Monoclinic Cu2CdGeTe2Se2 from first principles

This crystal was modelled from Ag2CdGeTe4 (I-42m) by replacing 50% of the Te by Se in an ordered pattern, then replacing Ag by Cu.

The geometry is from r2SCAN (our DFT code, 500 eV cutoff) under symmetry constraints. Values from the hybrid HSE06 (our DFT code) and PBEsol (our DFT code) follow a separate relaxation.

Computing times, on virtual CPUs of a shared AMD EPYC server
Method | k-points | One run
r2SCAN (our DFT code) | 6×6×6 | 3.2 min on 1 CPU
PBEsol (our DFT code) | 6×6×6 | 2.1 min on 1 CPU
LAK (VASP) | 6×6×6 | not given
PBE0 (our DFT code) | 3×3×3 | 2 min on 1 CPU
HSE06 (our DFT code) | 3×3×3 | 1.7 min on 1 CPU
One run is the wall time to compute the 8-atom cell from scratch, at fixed geometry with those k-points, plus any analysis of its bands, orbitals and charges, which differs between methods. Semilocal runs correct the energies, forces and stresses of PBE0 (our DFT code) and HSE06 (our DFT code) for a coarse k-mesh, and a single run's time leaves them out.

Spin-orbit coupling is left out of the properties listed below, though the crystal holds Te. The HSE06 k-mesh is coarse, which can put its gap about 0.05 eV off.

The crystal is monoclinic (C2). Its primitive cell in fractional coordinates:
a, b, c = 7.114, 7.195, 7.114 Å; α, β, γ = 130.68°, 130.25°, 72.42°
Ge 0.4789 0.5 0.9789
Cu 0.256 0.7241 0.48
Cu 0.7558 0.2759 0.5318
Cd 0.0164 0 0.0164
Se 0.1313 0.6017 0
Se 0.3983 0.3983 0.5296
Te 0.5919 0.1291 0.0005
Te 0.8713 0.8709 0.4628

At 0 K, r2SCAN finds no imaginary vibration at the zone centre.

Band gap (eV): r2SCAN gives 0.16, HSE06 gives 0.82, PBEsol gives 0.00
Formation energy (eV/atom): r2SCAN gives −0.312, HSE06 gives −0.379, PBEsol gives −0.215
Volume per atom (Å³): r2SCAN gives 25.78, HSE06 gives 26.04, PBEsol gives 25.17
Bulk modulus (GPa): PBEsol gives 59
Harmonic-mean electron mass (m_e): HSE06 gives 0.089

The r2SCAN gap is so narrow that the bands may be crossed or inverted. PBE0 typically makes a semiconductor's gap 0.5 eV too wide. The hybrid PBE0 in our DFT code disagrees on the band gap, giving 1.45 eV. Local-orbital BLYP+D3(BJ) in the program SIESTA disagrees on the formation energy, giving −0.081 eV/atom.